NiNb2O6 (Cmmm)

This crystal was built from NiTa2O6 (P42/mnm) by rearranging the Ni and Ta atoms into a pattern of space group Cmmm, then replacing Ta by Nb.

Method
VASP relaxed the cell in r2SCAN, with PBE PAW potentials (O, Ni, Nb_sv), a 520 eV cutoff, Gaussian smearing of 0.1 eV. That geometry also served for the hybrid HSE06 (VASP). A copy was also relaxed with PBEsol (VASP).

Computing times, on virtual CPUs of a shared AMD EPYC server
Method | k-points | One run
r2SCAN (VASP) | 7×7×4 | not given
PBEsol (VASP) | 7×7×4 | not given
HSE06 (VASP) | 4×4×2 | not given
PBEsol+DMFT (w2dynamics) | 8×8×4 | 13 min on 16 CPUs
One run is the wall time to compute the 18-atom cell from scratch, at fixed geometry with those k-points, plus any analysis of its bands, orbitals and charges, which differs between methods. DMFT's k-points and times are for primitive cells, which can have fewer atoms, and one run covers its bands and all the iterations of its loop.

Bulk NiNb2O6 was computed with parallel spins. At its relaxed geometry under PBEsol, one antiparallel start ends about 30 meV per magnetic atom lower, so the moment, gap and stability given are not the ground state's.

Properties
Band gap (eV): r2SCAN gives 1.17, HSE06 gives 2.69, PBEsol gives 0.00
Formation energy (eV/atom): r2SCAN gives −2.541, PBEsol gives −2.271
Spin moment per atom (μB): r2SCAN gives 0.22, HSE06 gives 0.22, PBEsol gives 0.22
Volume per atom (Å³): r2SCAN gives 11.29, PBEsol gives 11.09

In r2SCAN the valence edge is mainly Ni d and O p; the conduction edge is mainly Nb d and Ni d. Dynamical mean-field theory (PBEsol+DMFT in w2dynamics; U = 3.1 eV and J = 0.48 eV on Nb d; U = 8.9 eV and J = 0.93 eV on Ni d; a static U of 8 eV on O p) describes the paramagnet at 600 K. Such results depend on U and J, and a gap is typically 0.6 eV off. The paramagnet is an insulator, whose states are 55% Ni and Nb d just below the gap and 9% just above. It has a gap of about 2.4 eV and unscreened d moments of up to 1.8 μB.

Experiment
A sample of this composition has been made, with a cell that fits Pbcn (Peña et al., 2020).

Stability
At 0 K, the machine-learned potential SevenNet-0 finds it unstable, with imaginary vibration at the zone centre (down to 111i cm⁻¹).

Structure
{"space_group": "Cmmm (No. 65)", "abc_angstrom": [6.579, 6.663, 9.272], "angles": [90, 90, 90], "sites": [["O", "8n", 0, 0.1928, 0.1721], ["O", "8o", 0.2993, 0, 0.3429], ["O", "4j", 0, 0.1975, 0.5], ["O", "4g", 0.292, 0, 0], ["Ni", "4l", 0, 0.5, 0.1584], ["Nb", "4k", 0, 0, 0.3237], ["Nb", "2c", 0, 0.5, 0.5], ["Nb", "2a", 0, 0, 0]]}